Ta2VCrN4 (P3m1)

Ta2VCrN4 was built from Ta2VMoN4 (P3m1; itself made from MoN by substitution) by replacing Mo by Cr.

We optimised the atoms and lattice with plane-wave r2SCAN in VASP, keeping the symmetry. We then ran RPA@r2SCAN (VASP) on the result. For comparison we relaxed it with the machine-learned potential PET-OMat-S.

Computing times, on virtual CPUs of a shared AMD EPYC server
Method | k-points | One run
r2SCAN (VASP) | 16×16×4 | not given
rSCAN (VASP) | 16×16×4 | not given
SCAN+rVV10 (VASP) | 16×16×4 | not given
RPA@r2SCAN (VASP) | n/a | not given
PET-OMat-S | n/a | under 1 s on 1 CPU
PBEsol+DMFT (w2dynamics) | 18×18×4 | 14 min on 8 CPUs
One run is the wall time to compute the 8-atom cell from scratch, at fixed geometry with those k-points, plus any analysis of its bands, orbitals and charges, which differs between methods. The RPA's time for a cell covers about twenty starts of its program, on the primitive cell and several k-meshes, which count as one run. DMFT's k-points and times are for primitive cells, which can have fewer atoms, and one run covers its bands and all the iterations of its loop.

The properties listed below are for a state with no moment on Cr. The RPA's numerical error is about 5 meV per atom in a crystal with a clear gap and 15 in one without, or at times three times that, so it doesn't resolve smaller differences. Its formation energies count from magnetic elements whose own energies can be 0.1 to 0.2 eV per atom off. The density of states is a broadened average over interpolated bands, and can be 20% or more from the value at the Fermi level itself.

Trigonal, P3m1 (No. 156), with a = 2.847 Å, c = 10.989 Å
N 1b (1/3, 2/3, 0.3701), 1c (2/3, 1/3, 0.6437), 1c (2/3, 1/3, 0.8771), 1b (1/3, 2/3, 0.1081)
V 1a (0, 0, 0.7622)
Cr 1a (0, 0, 0.9927)
Ta 1a (0, 0, 0.2385), 1a (0, 0, 0.5077)

Property | Method and value
Formation energy (eV/atom) | r2SCAN gives −1.000, RPA@r2SCAN gives −0.936, PET-OMat-S gives −0.942
Volume per atom (Å³) | r2SCAN gives 9.64, PET-OMat-S gives 9.83
Bulk modulus (GPa) | PET-OMat-S gives 304
Density of states at E_F (states/eV per atom) | r2SCAN gives 0.33

It has no band gap in r2SCAN, and the states at the Fermi level are mainly Cr d and Ta d. Local-orbital LDA in the program SIESTA disagrees on the formation energy, giving −1.526 eV/atom. Dynamical mean-field theory (PBEsol+DMFT in w2dynamics; U = 5.7 eV and J = 0.7 eV on Cr d; U = 5.8 eV and J = 0.64 eV on V d; a static U of 6 eV on N p) describes the paramagnet at 600 K. Such results depend on U and J, and some true Mott insulators stay metals. The paramagnet is a metal whose quasiparticles are damped, so its mass enhancement is rough. It has a mass enhancement of 2.1 and unscreened d moments of up to 1.2 μB.

At 0 K, PET-OMat-S finds no imaginary vibration in a supercell of 32 atoms.